EuMoC4 (Pbam)

The starting structure is that of ErWB4 (Pbam), with Er replaced by Eu, B replaced by C, and W replaced by Mo.

Method
VASP relaxed the atoms and the lattice in PBE+U, with PBE PAW potentials (C, Mo_pv, Eu), a 520 eV cutoff, Gaussian smearing of 0.1 eV, U = 6 eV on Eu f and 3×3×9 k-points along the computed cell's own vectors. The spins are collinear and spin–orbit coupling is left out, so no moment has an orbital part. An atom's moment is the part within a sphere round it, so the atoms' moments needn't add up to the cell's. In a test, a search of spin orders like the one below ended with antiparallel spins for three in four known antiferromagnets, and with parallel ones for seven in eight ferromagnets.

Computing times, on virtual CPUs of a shared server
Method | k-points | Work | Runs | Total CPU time
PBE+U (VASP) | 3×3×9 | 1 cell of 24 atoms, relaxed | 10 | 40 h
A total includes any relaxation, mostly from another method's geometry, and further runs for band edges, spin states, other properties or references, whose cells and meshes can differ.

The atoms moved far, or the cell changed much in shape, as it relaxed. So its bonds may not be those of the starting structure. The PBE+U formation energy is against the pure elements, each relaxed by the same method, and has no fitted corrections. In a test on known compounds, such values lay typically 0.05 eV per atom from measured enthalpies, and over 0.18 in one case of ten.

Structure
The crystal is orthorhombic (Pbam). Its 24-atom cell in POSCAR format:
EuMoC4
1.0
7.8639 0 0
0 11.9515 0
0 0 3.1084
C Mo Eu
16 4 4
Direct
0.8163 0.2017 0.5
0.1837 0.7983 0.5
0.3163 0.2983 0.5
0.6837 0.7017 0.5
0.8196 0.084 0.5
0.1804 0.916 0.5
0.3196 0.416 0.5
0.6804 0.584 0.5
0.9099 0.4163 0.5
0.0901 0.5837 0.5
0.4099 0.0837 0.5
0.5901 0.9163 0.5
0.8706 0.3042 0.5
0.1294 0.6958 0.5
0.3706 0.1958 0.5
0.6294 0.8042 0.5
0.6425 0.0515 0
0.3575 0.9485 0
0.1425 0.4485 0
0.8575 0.5515 0
0.5827 0.3592 0
0.4173 0.6408 0
0.0827 0.1408 0
0.9173 0.8592 0

Spin moments in μB, in the same order of atoms:
PBE+U: −0.01 −0.01 −0.01 −0.01 −0.02 −0.02 −0.02 −0.02 0.00 0.00 0.00 0.00 −0.01 −0.01 −0.01 −0.01 0.00 0.00 0.00 0.00 6.74 6.74 6.74 6.74

Results
Net spin moment of the 24-atom cell: PBE+U gives 28.16 μB
Formation energy: PBE+U gives 0.484 eV/atom
Volume: PBE+U gives 12.17 Å³ per atom

In PBE+U the state given has parallel spins, and no gap or one of under 0.1 eV. Its spins started with sizes of 7 μB on Eu. The crystal was first relaxed from a start with parallel spins, and two other patterns of signs were then tried at that geometry. The first state is the one given. The nearest other had antiparallel spins that cancel, and lay within 1 meV per atom of Eu of it, above or below. So small a difference leaves the true order open. The relaxation kept the symmetry of the atoms and their starting spins. Any distortions of under 0.02 Å were then averaged out.

As the formation energy is positive, the crystal is unstable against its elements in this method.